Monoclinic TaNb3Pd2Si4 from first principles

This crystal was built from Nb2NiSi2 (Immm) by replacing 25% of the Nb by Ta in an ordered pattern, then replacing Ni by Pd.

The DFT code relaxed the cell in r2SCAN, with the DFT code's soft PAW datasets, plane waves to 500 eV, Gaussian smearing of 0.1 eV. A copy was also relaxed with the hybrid HSE06 and the machine-learned potential PET-OMat-S.

Computing times, on virtual CPUs of a shared AMD EPYC server
Method | k-points | One run
r2SCAN | 7×7×7 | 2.7 min on 1 CPU
r2SCAN+rVV10 | 7×7×7 | 2 min on 1 CPU
HSE06 | 7×7×7 | 90 s on 8 CPUs
PET-OMat-S | n/a | under 1 s on 1 CPU
One run is the wall time to compute the 10-atom cell from scratch, at fixed geometry with those k-points, plus any analysis of its bands, orbitals and charges, which differs between methods.

HSE06 tends to make a metal's bands too wide and its moments too large, so a GGA is often nearer to measurement. The density of states is a broadened average over interpolated bands, and can be 20% or more from the value at the Fermi level itself.

The crystal is monoclinic (Cm). Its primitive cell in extended XYZ format, in Å:
10
Lattice="1.8848 -2.6084 -3.8524 -1.8848 -2.6084 3.8524 -5.6551 -2.6084 -3.8527" pbc="T T T"
Si 0.001 -3.774 -0.003
Si -3.77 -3.774 0.001
Si 0.001 -1.443 -0.003
Si -1.886 -4.051 -3.852
Pd -3.772 -2.608 -3.849
Pd 0.002 -2.608 -3.85
Ta -3.769 -5.217 -5.381
Nb -1.887 -2.608 -1.528
Nb -3.778 -5.217 -2.325
Nb -1.877 -2.608 1.528

Property | Method and value
Formation energy (eV/atom) | r2SCAN gives −0.677, HSE06 gives −0.775, PET-OMat-S gives −0.630
Volume per atom (Å³) | r2SCAN gives 15.15, HSE06 gives 15.04, PET-OMat-S gives 15.49
Bulk modulus (GPa) | PET-OMat-S gives 191
Density of states at E_F (states/eV per atom) | r2SCAN gives 0.29, HSE06 gives 0.22

It has no band gap in r2SCAN. It has none in HSE06 either.

At 0 K, PET-OMat-S finds no imaginary vibration in a supercell of 80 atoms.